Relaxed structures: Mg2SnSiN4

The Mg and Sn atoms of Mg2SnSiN4 were arranged in different patterns on the sites that they share. All patterns used one cell of 16 atoms with 6 of these sites, and the atoms and the lattice relaxed.

Mg2SnSiN4 (I-42m), relaxed in PBEsol (VASP):
{"group": "I-42m", "cell": {"a": 4.508, "c": 9.518}, "sites": [["Mg", "4d", 0, 0.5, 0.25], ["N", "8i", 0.2198, 0.2198, 0.8863], ["Si", "2a", 0, 0, 0], ["Sn", "2b", 0, 0, 0.5]]}
